Relaxed structures: InGaTe2

The crystal structure of InGaTe2 was changed from P3m1 to I4cm, P4/ncc or I4/mcm. The composition was held, and the atoms and the lattice relaxed within each structure's symmetry.

InGaTe2 (P3m1), relaxed in rev-vdW-DF2 (VASP):
{"group": "P3m1", "cell": {"a": 4.228, "c": 25.809}, "sites": [["Ga", "1a", 0, 0, 0.8975], ["Ga", "1a", 0, 0, 0.9928], ["Ga", "1b", "1/3", "2/3", 0.3266], ["In", "1b", "1/3", "2/3", 0.2246], ["In", "1c", "2/3", "1/3", 0.5589], ["In", "1c", "2/3", "1/3", 0.6672], ["Te", "1a", 0, 0, 0.1682], ["Te", "1a", 0, 0, 0.3745], ["Te", "1b", "1/3", "2/3", 0.5022], ["Te", "1b", "1/3", "2/3", 0.724], ["Te", "1c", "2/3", "1/3", 0.0402], ["Te", "1c", "2/3", "1/3", 0.8502]]}

InGaTe2 (P3m1), relaxed in LDA (GPAW):
{"group": "P3m1", "cell": {"a": 4.134, "c": 24.987}, "sites": [["Ga", "1a", 0, 0, 0.8967], ["Ga", "1a", 0, 0, 0.9933], ["Ga", "1b", "1/3", "2/3", 0.3271], ["In", "1b", "1/3", "2/3", 0.2245], ["In", "1c", "2/3", "1/3", 0.5585], ["In", "1c", "2/3", "1/3", 0.6674], ["Te", "1a", 0, 0, 0.1674], ["Te", "1a", 0, 0, 0.3758], ["Te", "1b", "1/3", "2/3", 0.5013], ["Te", "1b", "1/3", "2/3", 0.7249], ["Te", "1c", "2/3", "1/3", 0.0416], ["Te", "1c", "2/3", "1/3", 0.8486]]}

InGaTe2 (I4cm), relaxed in rev-vdW-DF2 (VASP):
{"group": "I4cm", "cell": {"a": 8.425, "c": 6.784}, "sites": [["Ga", "4b", 0, 0.5, 0.276], ["In", "4a", 0, 0, 0.3241], ["Te", "8c", 0.1743, 0.3257, 0.0255]]}

InGaTe2 (P4/ncc), relaxed in rev-vdW-DF2 (VASP):
{"group": "P4/ncc", "origin": 2, "cell": {"a": 8.405, "c": 6.794}, "sites": [["Ga", "4b", 0.25, 0.75, 0], ["In", "4c", 0.25, 0.25, 0.0428], ["Te", "8f", 0.0753, 0.5753, 0.75]]}

InGaTe2 (I4/mcm), relaxed in rev-vdW-DF2 (VASP):
{"group": "I4/mcm", "cell": {"a": 8.389, "c": 6.803}, "sites": [["Ga", "4b", 0, 0.5, 0.25], ["In", "4a", 0, 0, 0.25], ["Te", "8h", 0.175, 0.325, 0.5]]}

InGaTe2 (I4/mcm), relaxed in LDA (GPAW):
{"group": "I4/mcm", "cell": {"a": 8.111, "c": 6.613}, "sites": [["Ga", "4b", 0, 0.5, 0.25], ["In", "4a", 0, 0, 0.25], ["Te", "8h", 0.179, 0.321, 0.5]]}
